Relaxed structures: BaSrRuO4

Biaxial strain was applied to BaSrRuO4 in the (001) plane. Positive strain is tensile. The atoms and the rest of the lattice relaxed, so that the only stress is the imposed one.

BaSrRuO4 (I4mm), spin-polarized, relaxed in PBEsol (GPAW):
{"group": "I4mm", "cell": {"a": 3.885, "c": 13.072}, "sites": [["Ba", "2a", 0, 0, 0.351], ["O", "2a", 0, 0, 0.1563], ["O", "2a", 0, 0, 0.8397], ["O", "4b", 0, 0.5, 0.0045], ["Ru", "2a", 0, 0, 0.0005], ["Sr", "2a", 0, 0, 0.6436]]}

BaSrRuO4 (I4mm), -1.5% biaxial strain in the (001) plane, relaxed in PBEsol (GPAW):
{"group": "I4mm", "cell": {"a": 3.827, "c": 13.204}, "sites": [["Ba", "2a", 0, 0, 0.3503], ["O", "2a", 0, 0, 0.1561], ["O", "2a", 0, 0, 0.84], ["O", "4b", 0, 0.5, 0.0045], ["Ru", "2a", 0, 0, 0.0006], ["Sr", "2a", 0, 0, 0.6442]]}

BaSrRuO4 (I4mm), -3% biaxial strain in the (001) plane, relaxed in PBEsol (GPAW):
{"group": "I4mm", "cell": {"a": 3.769, "c": 13.336}, "sites": [["Ba", "2a", 0, 0, 0.3497], ["O", "2a", 0, 0, 0.1558], ["O", "2a", 0, 0, 0.8405], ["O", "4b", 0, 0.5, 0.0046], ["Ru", "2a", 0, 0, 0.0006], ["Sr", "2a", 0, 0, 0.6444]]}

BaSrRuO4 (I4mm), -4.5% biaxial strain in the (001) plane, relaxed in PBEsol (GPAW):
{"group": "I4mm", "cell": {"a": 3.71, "c": 13.464}, "sites": [["Ba", "2a", 0, 0, 0.3492], ["O", "2a", 0, 0, 0.1554], ["O", "2a", 0, 0, 0.8412], ["O", "4b", 0, 0.5, 0.0046], ["Ru", "2a", 0, 0, 0.0005], ["Sr", "2a", 0, 0, 0.6444]]}

BaSrRuO4 (I4mm), -4.5% biaxial strain in the (001) plane, other dimensions held, relaxed in PBEsol (GPAW):
{"group": "I4mm", "cell": {"a": 3.71, "c": 13.072}, "sites": [["Ba", "2a", 0, 0, 0.3493], ["O", "2a", 0, 0, 0.1568], ["O", "2a", 0, 0, 0.8381], ["O", "4b", 0, 0.5, 0.0048], ["Ru", "2a", 0, 0, 0.0003], ["Sr", "2a", 0, 0, 0.646]]}
